Relaxed structures: NiAl3

In NiAl3, every Ni atom was replaced by Cu or Ag. Each began in the structure of NiAl3, and the atoms and the lattice relaxed within its symmetry.

NiAl3 (R-3m), relaxed in PBEsol (VASP):
{"group": "R-3m", "cell": {"a": 2.836, "c": 24.501}, "sites": [["Al", "3a", 0, 0, 0], ["Al", "6c", 0, 0, 0.2406], ["Ni", "3b", 0, 0, 0.5]]}

CuAl3 (R-3m), relaxed in PBEsol (VASP):
{"group": "R-3m", "cell": {"a": 2.829, "c": 25.67}, "sites": [["Al", "3a", 0, 0, 0], ["Al", "6c", 0, 0, 0.244], ["Cu", "3b", 0, 0, 0.5]]}

AgAl3 (R-3m), relaxed in PBEsol (VASP):
{"group": "R-3m", "cell": {"a": 2.889, "c": 27.028}, "sites": [["Ag", "3b", 0, 0, 0.5], ["Al", "3a", 0, 0, 0], ["Al", "6c", 0, 0, 0.2494]]}

AgAl3 (R-3m), held on the lattice of NiAl3, relaxed in PBEsol (VASP):
{"group": "R-3m", "cell": {"a": 2.836, "c": 24.501}, "sites": [["Ag", "3b", 0, 0, 0.5], ["Al", "3a", 0, 0, 0], ["Al", "6c", 0, 0, 0.25]]}
